Relaxed structures: InGa3O6

A uniaxial stress strained InGa3O6 along [010]. Positive strain is tensile. Indices refer to the conventional cell of the ordered crystal (Cm). The atoms and the rest of the lattice relaxed, so that the only stress is the imposed one.

InGa3O6 (Cm), +0.75% uniaxial strain along [010], relaxed in PBE (VASP):
{"group": "Cm", "cell": {"a": 12.755, "b": 3.201, "c": 6.008, "beta": 102.94}, "sites": [["Ga", "2a", 0.0862, 0, 0.793], ["Ga", "2a", 0.3461, 0, 0.6923], ["Ga", "2a", 0.4041, 0.5, 0.2012], ["In", "2a", 0.1558, 0.5, 0.3193], ["O", "2a", 0.0062, 0.5, 0.7402], ["O", "2a", 0.1649, 0, 0.0905], ["O", "2a", 0.1777, 0, 0.5831], ["O", "2a", 0.3329, 0.5, 0.447], ["O", "2a", 0.3432, 0.5, 0.8874], ["O", "2a", 0.4828, 0, 0.246]]}

InGa3O6 (Cm), +1.5% uniaxial strain along [010], relaxed in PBE (VASP):
{"group": "Cm", "cell": {"a": 12.704, "b": 3.225, "c": 6.007, "beta": 103.0}, "sites": [["Ga", "2a", 0.0861, 0, 0.7931], ["Ga", "2a", 0.3462, 0, 0.6927], ["Ga", "2a", 0.4043, 0.5, 0.201], ["In", "2a", 0.1558, 0.5, 0.3192], ["O", "2a", 0.0066, 0.5, 0.7404], ["O", "2a", 0.1645, 0, 0.0914], ["O", "2a", 0.1777, 0, 0.5827], ["O", "2a", 0.3331, 0.5, 0.4471], ["O", "2a", 0.3434, 0.5, 0.8869], ["O", "2a", 0.4823, 0, 0.2455]]}

InGa3O6 (Cm), +2.25% uniaxial strain along [010], relaxed in PBE (VASP):
{"group": "Cm", "cell": {"a": 12.655, "b": 3.249, "c": 6.005, "beta": 103.06}, "sites": [["Ga", "2a", 0.0859, 0, 0.7933], ["Ga", "2a", 0.3463, 0, 0.693], ["Ga", "2a", 0.4044, 0.5, 0.2007], ["In", "2a", 0.1558, 0.5, 0.3192], ["O", "2a", 0.007, 0.5, 0.7406], ["O", "2a", 0.1641, 0, 0.0923], ["O", "2a", 0.1777, 0, 0.5825], ["O", "2a", 0.3334, 0.5, 0.4471], ["O", "2a", 0.3437, 0.5, 0.8863], ["O", "2a", 0.4817, 0, 0.245]]}

InGa3O6 (Cm), +2.25% uniaxial strain along [010], other dimensions held, relaxed in PBE (VASP):
{"group": "Cm", "cell": {"a": 12.805, "b": 3.249, "c": 6.01, "beta": 102.88}, "sites": [["Ga", "2a", 0.0853, 0, 0.7925], ["Ga", "2a", 0.3466, 0, 0.6926], ["Ga", "2a", 0.4056, 0.5, 0.2017], ["In", "2a", 0.1559, 0.5, 0.3199], ["O", "2a", 0.0066, 0.5, 0.7393], ["O", "2a", 0.1619, 0, 0.0918], ["O", "2a", 0.1781, 0, 0.5837], ["O", "2a", 0.3326, 0.5, 0.4454], ["O", "2a", 0.3449, 0.5, 0.8869], ["O", "2a", 0.4824, 0, 0.2462]]}
